Orthorhombic Na3NiSb2 from first principles

The starting structure is that of Na3AlP2 (Ibam), with Al replaced by Ni, and P replaced by Sb.

VASP relaxed the atoms and the lattice in PBE, with PBE PAW potentials (Na_pv, Ni_pv, Sb), a 520 eV cutoff, Gaussian smearing of 0.1 eV and 5×5×5 k-points along the computed cell's own vectors. The spins are collinear and spin–orbit coupling is left out, so no moment has an orbital part. An atom's moment is the part within a sphere round it, so the atoms' moments needn't add up to the cell's.

Computing times, on virtual CPUs of a shared Intel Xeon server
Method | k-points | Work | Runs | Total CPU time
PBE (VASP) | 5×5×5 | 1 cell of 12 atoms, relaxed | 7 | 3.9 h
A total includes any relaxation, mostly from another method's geometry, and further runs for band edges, spin states, other properties or references, whose cells and meshes can differ.

The atoms moved far, or the cell changed much in shape, as it relaxed. So its bonds may not be those of the starting structure. The PBE formation energy is against the pure elements, each relaxed by the same method, and has no fitted corrections. In a test on known compounds, such values lay typically 0.05 eV per atom from measured enthalpies, and over 0.18 in one case of ten. It doesn't show whether the crystal is stable against other compounds.

The crystal is orthorhombic (Ibam). Its 12-atom cell in POSCAR format:
Na3NiSb2
1.0
-4.5016 5.9012 3.1241
4.5016 -5.9012 3.1241
4.5016 5.9012 -3.1241
Na Ni Sb
6 2 4
Direct
0.75 0.25 0.5
0.25 0.75 0.5
0.8042 0.1289 0.9331
0.3042 0.3711 0.6752
0.6958 0.6289 0.3248
0.1958 0.8711 0.0669
0.25 0.25 0
0.75 0.75 0
0.4327 0.7047 0.1374
0.5673 0.2953 0.8626
0.9327 0.7953 0.728
0.0673 0.2047 0.272

Spin moments in μB, in the same order of atoms:
PBE: 0.00 0.00 0.00 0.00 0.00 0.00 0.00 0.00 0.00 0.00 0.00 0.00

Net spin moment of the 12-atom cell: PBE gives 0.00 μB
Formation energy: PBE gives −0.268 eV/atom
Volume: PBE gives 27.66 Å³ per atom

In PBE the state given has no atom with a moment of 0.1 μB or more, and no gap or one of under 0.1 eV. Its spins started with sizes of 1.5 μB on Ni. The crystal was first relaxed from a start with parallel spins, and two other patterns of signs were then tried at that geometry. Both ended with much the same moments as the first. An order that wasn't tried may lie lower. The relaxation kept the symmetry of the atoms and their starting spins. Any distortions of under 0.02 Å were then averaged out.